Crystal record: MgPb2SnSe4 (C2/m)

The starting structure is that of PbSe (Fm-3m), with 1/4 of the Pb replaced by Mg and 1/4 of the Pb replaced by Sn in one ordered arrangement.

The geometry is from HSE06 (our DFT code, 420 eV cutoff) under symmetry constraints. Values from r2SCAN (our DFT code) and the machine-learned potential PET-OMat-S follow a separate relaxation.

Computing times, on virtual CPUs of a shared AMD EPYC server
Method | k-points | One run
HSE06 (our DFT code) | 4×4×2 | 1.7 min on 1 CPU
r2SCAN (our DFT code) | 7×7×4 | 92 s on 1 CPU
MN15-L (VASP) | 7×7×4 | not given
GLLB-SC (GPAW) | 7×7×4 | not given
M06-HF (VASP) | 4×4×2 | not given
PET-OMat-S | n/a | under 1 s on 1 CPU
One run is the wall time to compute the 8-atom cell from scratch, at fixed geometry with those k-points, plus any analysis of its bands, orbitals and charges, which differs between methods. Semilocal runs correct the energies, forces and stresses of HSE06 (our DFT code) for a coarse k-mesh, and a single run's time leaves them out.

Spin-orbit coupling is left out of the properties listed below, though the crystal holds Pb. The HSE06 k-mesh is coarse, which can put its gap about 0.05 eV off.

The crystal is monoclinic (C2/m). Its primitive cell in POSCAR format:
MgPb2SnSe4
1.0
7.0277 -2.1047 -0.0159
7.0277 2.1047 -0.0159
-1.2941 0 7.2223
Mg Se Sn Pb
1 4 1 2
Direct
0 0 0
0.1166 0.1166 0.3529
0.6108 0.6108 0.8871
0.8834 0.8834 0.6471
0.3892 0.3892 0.1129
0.5 0.5 0.5
0.748 0.748 0.2435
0.252 0.252 0.7565

Property | Method and value
Band gap (eV) | HSE06 gives 0.74, r2SCAN gives 0.59
Formation energy (eV/atom) | HSE06 gives −0.722, r2SCAN gives −0.776, PET-OMat-S gives −0.673
Volume per atom (Å³) | HSE06 gives 26.70, r2SCAN gives 26.77, PET-OMat-S gives 27.21
Bulk modulus (GPa) | PET-OMat-S gives 49
Harmonic-mean electron mass (m_e) | r2SCAN gives 0.235
Harmonic-mean hole mass (m_e) | r2SCAN gives 0.21

In HSE06 the gap is indirect. M06-HF typically makes a semiconductor's gap 4.5 eV too wide. The hybrid M06-HF in the program VASP disagrees on the band gap, giving 4.70 eV. PBEsol in our DFT code disagrees on the band gap, giving 0.23 eV.

At 0 K, HSE06 finds no imaginary vibration at the zone centre.